Relaxed structures: GaAl5P6

One point defect at a time was put into GaAl5P6: Al-on-P antisite (site 5 of 6); Al vacancy (site 3 of 5); Al vacancy (site 5 of 5). The perfect cell has 36 atoms. Its lattice was held, and the atoms relaxed.

A neutral Al-on-P antisite (site 5 of 6) in GaAl5P6 (P3m1), 36-atom cell, spin-polarized, relaxed in PBEsol (VASP):
{"group": "P31m", "cell": {"a": 6.68, "c": 19.013}, "sites": [["Al", "1a", 0, 0, 0.0473], ["Al", "1a", 0, 0, 0.1781], ["Al", "1a", 0, 0, 0.4979], ["Al", "1a", 0, 0, 0.8323], ["Al", "2b", "1/3", "2/3", 0.1664], ["Al", "2b", "1/3", "2/3", 0.5009], ["Al", "2b", "1/3", "2/3", 0.8286], ["Al", "3c", 0, 0.6626, 0.335], ["Al", "3c", 0, 0.6687, 0.6648], ["Ga", "3c", 0, 0.6583, 0.9936], ["P", "1a", 0, 0, 0.3735], ["P", "1a", 0, 0, 0.7078], ["P", "2b", "1/3", "2/3", 0.04], ["P", "2b", "1/3", "2/3", 0.3771], ["P", "2b", "1/3", "2/3", 0.7047], ["P", "3c", 0, 0.6595, 0.2109], ["P", "3c", 0, 0.6629, 0.8706], ["P", "3c", 0, 0.6686, 0.5408]]}

A neutral Al vacancy (site 3 of 5) in GaAl5P6 (P3m1), 36-atom cell, spin-polarized, relaxed in PBEsol (VASP):
{"group": "P31m", "cell": {"a": 6.68, "c": 19.013}, "sites": [["Al", "1a", 0, 0, 0.1665], ["Al", "1a", 0, 0, 0.8328], ["Al", "2b", "1/3", "2/3", 0.1682], ["Al", "2b", "1/3", "2/3", 0.5011], ["Al", "2b", "1/3", "2/3", 0.8301], ["Al", "3c", 0, 0.6688, 0.3364], ["Al", "3c", 0, 0.671, 0.6612], ["Ga", "3c", 0, 0.6656, 0.9988], ["P", "1a", 0, 0, 0.0407], ["P", "1a", 0, 0, 0.3796], ["P", "1a", 0, 0, 0.7083], ["P", "2b", "1/3", "2/3", 0.042], ["P", "2b", "1/3", "2/3", 0.3758], ["P", "2b", "1/3", "2/3", 0.7042], ["P", "3c", 0, 0.665, 0.8739], ["P", "3c", 0, 0.6686, 0.2097], ["P", "3c", 0, 0.6926, 0.5366]]}

A neutral Al vacancy (site 5 of 5) in GaAl5P6 (P3m1), 36-atom cell, spin-polarized, relaxed in PBEsol (VASP):
{"group": "P31m", "cell": {"a": 6.68, "c": 19.013}, "sites": [["Al", "1a", 0, 0, 0.4992], ["Al", "1a", 0, 0, 0.8335], ["Al", "2b", "1/3", "2/3", 0.1683], ["Al", "2b", "1/3", "2/3", 0.4964], ["Al", "2b", "1/3", "2/3", 0.8353], ["Al", "3c", 0, 0.6656, 0.666], ["Al", "3c", 0, 0.6712, 0.3274], ["Ga", "3c", 0, 0.6684, 0.0027], ["P", "1a", 0, 0, 0.0463], ["P", "1a", 0, 0, 0.3746], ["P", "1a", 0, 0, 0.7079], ["P", "2b", "1/3", "2/3", 0.0426], ["P", "2b", "1/3", "2/3", 0.3704], ["P", "2b", "1/3", "2/3", 0.7093], ["P", "3c", 0, 0.6649, 0.5404], ["P", "3c", 0, 0.6686, 0.8768], ["P", "3c", 0, 0.6938, 0.2027]]}
